Relaxed structures: CoPd2NiGe4

Hydrostatic pressure was applied to CoPd2NiGe4. The atoms and the lattice relaxed at each pressure.

CoPd2NiGe4 (Pm), at 3 GPa, relaxed in LDA:
{"group": "Pm", "cell": {"a": 5.481, "b": 3.373, "c": 5.96, "beta": 90.15}, "sites": [["Co", "1a", 0.5034, 0, 0.6905], ["Ge", "1a", 0.1784, 0, 0.4204], ["Ge", "1a", 0.6913, 0, 0.0752], ["Ge", "1b", 0.3296, 0.5, 0.9125], ["Ge", "1b", 0.7971, 0.5, 0.5859], ["Ni", "1b", 0.9979, 0.5, 0.1923], ["Pd", "1a", 0.0131, 0, 0.8136], ["Pd", "1b", 0.4893, 0.5, 0.3096]]}

CoPd2NiGe4 (Pm), at 6 GPa, relaxed in LDA:
{"group": "Pm", "cell": {"a": 5.462, "b": 3.35, "c": 5.926, "beta": 90.14}, "sites": [["Co", "1a", 0.5041, 0, 0.69], ["Ge", "1a", 0.1773, 0, 0.4206], ["Ge", "1a", 0.6904, 0, 0.0749], ["Ge", "1b", 0.3305, 0.5, 0.9127], ["Ge", "1b", 0.7985, 0.5, 0.5851], ["Ni", "1b", 0.997, 0.5, 0.1919], ["Pd", "1a", 0.0137, 0, 0.8146], ["Pd", "1b", 0.4885, 0.5, 0.3103]]}

CoPd2NiGe4 (Pm), at 9 GPa, relaxed in LDA:
{"group": "Pm", "cell": {"a": 5.442, "b": 3.33, "c": 5.895, "beta": 90.14}, "sites": [["Co", "1a", 0.5048, 0, 0.6895], ["Ge", "1a", 0.1763, 0, 0.4207], ["Ge", "1a", 0.6896, 0, 0.0746], ["Ge", "1b", 0.3313, 0.5, 0.9128], ["Ge", "1b", 0.7996, 0.5, 0.5845], ["Ni", "1b", 0.9962, 0.5, 0.1916], ["Pd", "1a", 0.0143, 0, 0.8155], ["Pd", "1b", 0.4878, 0.5, 0.3109]]}

CoPd2NiGe4 (Pm), at 12 GPa, relaxed in LDA:
{"group": "Pm", "cell": {"a": 5.424, "b": 3.311, "c": 5.867, "beta": 90.14}, "sites": [["Co", "1a", 0.5054, 0, 0.6891], ["Ge", "1a", 0.1755, 0, 0.4208], ["Ge", "1a", 0.689, 0, 0.0744], ["Ge", "1b", 0.332, 0.5, 0.9129], ["Ge", "1b", 0.8006, 0.5, 0.5839], ["Ni", "1b", 0.9955, 0.5, 0.1912], ["Pd", "1a", 0.0148, 0, 0.8162], ["Pd", "1b", 0.4872, 0.5, 0.3115]]}
